Relaxed structures: Sr2CoIrIn4

In Sr2CoIrIn4, every Co atom was replaced by Cu, Rh or Pt. Each began in the structure of Sr2CoIrIn4, and the atoms and the lattice relaxed within its symmetry.

Sr2CoIrIn4 (Amm2), relaxed in vdW-DF2 (VASP) (doubtful: it relaxed to a cell whose proportions differ from the given one's by over 8%):
{"group": "Amm2", "cell": {"a": 8.428, "b": 4.355, "c": 11.503}, "sites": [["Co", "2b", 0.5, 0, 0.7807], ["In", "4c", 0.2047, 0, 0.6544], ["In", "4c", 0.309, 0, 0.3469], ["Ir", "2a", 0, 0, 0.2202], ["Sr", "2a", 0, 0, 0.938], ["Sr", "2b", 0.5, 0, 0.0585]]}

Sr2CoIrIn4 (Amm2), relaxed in HSEsol (our DFT code):
{"group": "Amm2", "cell": {"a": 7.765, "b": 4.334, "c": 10.875}, "sites": [["Co", "2b", 0.5, 0, 0.7838], ["In", "4c", 0.2025, 0, 0.661], ["In", "4c", 0.3112, 0, 0.34], ["Ir", "2a", 0, 0, 0.2187], ["Sr", "2a", 0, 0, 0.9418], ["Sr", "2b", 0.5, 0, 0.0538]]}

Sr2CuIrIn4 (Amm2), relaxed in PBEsol (our DFT code):
{"group": "Amm2", "cell": {"a": 7.755, "b": 4.413, "c": 10.95}, "sites": [["Cu", "2b", 0.5, 0, 0.778], ["In", "4c", 0.1975, 0, 0.6548], ["In", "4c", 0.3059, 0, 0.3476], ["Ir", "2a", 0, 0, 0.2187], ["Sr", "2a", 0, 0, 0.9396], ["Sr", "2b", 0.5, 0, 0.059]]}

Sr2CuIrIn4 (Amm2), relaxed in vdW-DF2 (VASP):
{"group": "Amm2", "cell": {"a": 8.352, "b": 4.502, "c": 11.582}, "sites": [["Cu", "2b", 0.5, 0, 0.7737], ["In", "4c", 0.1967, 0, 0.6524], ["In", "4c", 0.3012, 0, 0.3514], ["Ir", "2a", 0, 0, 0.2217], ["Sr", "2a", 0, 0, 0.9386], ["Sr", "2b", 0.5, 0, 0.0584]]}

Sr2CuIrIn4 (Amm2), relaxed in r2SCAN+rVV10 (our DFT code):
{"group": "Amm2", "cell": {"a": 7.769, "b": 4.426, "c": 11.072}, "sites": [["Cu", "2b", 0.5, 0, 0.7777], ["In", "4c", 0.1973, 0, 0.6568], ["In", "4c", 0.3062, 0, 0.3457], ["Ir", "2a", 0, 0, 0.2186], ["Sr", "2a", 0, 0, 0.9411], ["Sr", "2b", 0.5, 0, 0.0576]]}

Sr2CuIrIn4 (Amm2), relaxed in HSEsol (our DFT code):
{"group": "Amm2", "cell": {"a": 7.773, "b": 4.431, "c": 10.881}, "sites": [["Cu", "2b", 0.5, 0, 0.7774], ["In", "4c", 0.1953, 0, 0.6569], ["In", "4c", 0.3051, 0, 0.3458], ["Ir", "2a", 0, 0, 0.2186], ["Sr", "2a", 0, 0, 0.9409], ["Sr", "2b", 0.5, 0, 0.0576]]}

Sr2IrRhIn4 (Amm2), relaxed in PBEsol (our DFT code):
{"group": "Amm2", "cell": {"a": 8.004, "b": 4.314, "c": 10.836}, "sites": [["In", "4c", 0.1979, 0, 0.6539], ["In", "4c", 0.3037, 0, 0.3463], ["Ir", "2a", 0, 0, 0.2193], ["Rh", "2b", 0.5, 0, 0.7816], ["Sr", "2a", 0, 0, 0.9386], ["Sr", "2b", 0.5, 0, 0.0599]]}

Sr2IrRhIn4 (Amm2), relaxed in vdW-DF2 (VASP) (doubtful: it relaxed to a cell whose proportions differ from the given one's by over 8%):
{"group": "Amm2", "cell": {"a": 8.605, "b": 4.389, "c": 11.39}, "sites": [["In", "4c", 0.1994, 0, 0.6514], ["In", "4c", 0.3022, 0, 0.349], ["Ir", "2a", 0, 0, 0.2192], ["Rh", "2b", 0.5, 0, 0.7813], ["Sr", "2a", 0, 0, 0.9364], ["Sr", "2b", 0.5, 0, 0.0624]]}

Sr2IrRhIn4 (Amm2), relaxed in r2SCAN+rVV10 (our DFT code):
{"group": "Amm2", "cell": {"a": 7.913, "b": 4.395, "c": 10.915}, "sites": [["In", "4c", 0.1968, 0, 0.6558], ["In", "4c", 0.3046, 0, 0.3445], ["Ir", "2a", 0, 0, 0.2181], ["Rh", "2b", 0.5, 0, 0.7829], ["Sr", "2a", 0, 0, 0.9394], ["Sr", "2b", 0.5, 0, 0.059]]}

Sr2IrRhIn4 (Amm2), relaxed in HSEsol (our DFT code):
{"group": "Amm2", "cell": {"a": 7.864, "b": 4.387, "c": 10.796}, "sites": [["In", "4c", 0.1966, 0, 0.6571], ["In", "4c", 0.3046, 0, 0.3433], ["Ir", "2a", 0, 0, 0.2179], ["Rh", "2b", 0.5, 0, 0.7832], ["Sr", "2a", 0, 0, 0.9399], ["Sr", "2b", 0.5, 0, 0.0582]]}

Sr2IrPtIn4 (Amm2), relaxed in PBEsol (our DFT code):
{"group": "Amm2", "cell": {"a": 7.969, "b": 4.401, "c": 10.783}, "sites": [["In", "4c", 0.1938, 0, 0.6528], ["In", "4c", 0.3006, 0, 0.3474], ["Ir", "2a", 0, 0, 0.2189], ["Pt", "2b", 0.5, 0, 0.7804], ["Sr", "2a", 0, 0, 0.9382], ["Sr", "2b", 0.5, 0, 0.0622]]}

Sr2IrPtIn4 (Amm2), relaxed in vdW-DF2 (VASP):
{"group": "Amm2", "cell": {"a": 8.582, "b": 4.498, "c": 11.316}, "sites": [["In", "4c", 0.1936, 0, 0.6504], ["In", "4c", 0.2973, 0, 0.3501], ["Ir", "2a", 0, 0, 0.2212], ["Pt", "2b", 0.5, 0, 0.7781], ["Sr", "2a", 0, 0, 0.9367], ["Sr", "2b", 0.5, 0, 0.0632]]}

Sr2IrPtIn4 (Amm2), relaxed in r2SCAN+rVV10 (our DFT code):
{"group": "Amm2", "cell": {"a": 7.967, "b": 4.427, "c": 10.868}, "sites": [["In", "4c", 0.1934, 0, 0.6543], ["In", "4c", 0.3009, 0, 0.3459], ["Ir", "2a", 0, 0, 0.2187], ["Pt", "2b", 0.5, 0, 0.7805], ["Sr", "2a", 0, 0, 0.9392], ["Sr", "2b", 0.5, 0, 0.0612]]}

Sr2IrPtIn4 (Amm2), relaxed in HSE06 (our DFT code):
{"group": "Amm2", "cell": {"a": 7.957, "b": 4.462, "c": 11.027}, "sites": [["In", "4c", 0.1918, 0, 0.6564], ["In", "4c", 0.3016, 0, 0.3437], ["Ir", "2a", 0, 0, 0.2192], ["Pt", "2b", 0.5, 0, 0.78], ["Sr", "2a", 0, 0, 0.941], ["Sr", "2b", 0.5, 0, 0.0597]]}

Sr2IrPtIn4 (Amm2), relaxed in HSEsol (our DFT code):
{"group": "Amm2", "cell": {"a": 7.855, "b": 4.43, "c": 10.85}, "sites": [["In", "4c", 0.1924, 0, 0.655], ["In", "4c", 0.3018, 0, 0.3449], ["Ir", "2a", 0, 0, 0.2184], ["Pt", "2b", 0.5, 0, 0.7809], ["Sr", "2a", 0, 0, 0.9399], ["Sr", "2b", 0.5, 0, 0.0608]]}

Sr2IrPtIn4 (Amm2), held on the lattice of Sr2CoIrIn4, relaxed in r2SCAN (our DFT code):
{"group": "Amm2", "cell": {"a": 7.818, "b": 4.374, "c": 11.17}, "sites": [["In", "4c", 0.1944, 0, 0.6539], ["In", "4c", 0.3009, 0, 0.3461], ["Ir", "2a", 0, 0, 0.2185], ["Pt", "2b", 0.5, 0, 0.781], ["Sr", "2a", 0, 0, 0.9401], ["Sr", "2b", 0.5, 0, 0.0603]]}

Sr2IrPtIn4 (Amm2), held on the lattice of Sr2CoIrIn4, relaxed in PBEsol (our DFT code):
{"group": "Amm2", "cell": {"a": 7.816, "b": 4.317, "c": 10.91}, "sites": [["In", "4c", 0.1955, 0, 0.6505], ["In", "4c", 0.3001, 0, 0.3496], ["Ir", "2a", 0, 0, 0.2184], ["Pt", "2b", 0.5, 0, 0.7812], ["Sr", "2a", 0, 0, 0.9377], ["Sr", "2b", 0.5, 0, 0.0626]]}

Sr2IrPtIn4 (Amm2), held on the lattice of Sr2CoIrIn4, relaxed in vdW-DF2 (VASP):
{"group": "Amm2", "cell": {"a": 8.415, "b": 4.359, "c": 11.511}, "sites": [["In", "4c", 0.196, 0, 0.6483], ["In", "4c", 0.2968, 0, 0.3522], ["Ir", "2a", 0, 0, 0.2217], ["Pt", "2b", 0.5, 0, 0.7777], ["Sr", "2a", 0, 0, 0.9375], ["Sr", "2b", 0.5, 0, 0.0621]]}

Sr2IrPtIn4 (Amm2), held on the lattice of Sr2CoIrIn4, relaxed in r2SCAN+rVV10 (our DFT code):
{"group": "Amm2", "cell": {"a": 7.787, "b": 4.356, "c": 11.037}, "sites": [["In", "4c", 0.1948, 0, 0.6523], ["In", "4c", 0.3007, 0, 0.3478], ["Ir", "2a", 0, 0, 0.218], ["Pt", "2b", 0.5, 0, 0.7815], ["Sr", "2a", 0, 0, 0.9389], ["Sr", "2b", 0.5, 0, 0.0615]]}

Sr2IrPtIn4 (Amm2), held on the lattice of Sr2CoIrIn4, relaxed in HSEsol (our DFT code):
{"group": "Amm2", "cell": {"a": 7.762, "b": 4.334, "c": 10.877}, "sites": [["In", "4c", 0.1941, 0, 0.6525], ["In", "4c", 0.3011, 0, 0.3474], ["Ir", "2a", 0, 0, 0.2183], ["Pt", "2b", 0.5, 0, 0.7812], ["Sr", "2a", 0, 0, 0.9392], ["Sr", "2b", 0.5, 0, 0.0615]]}
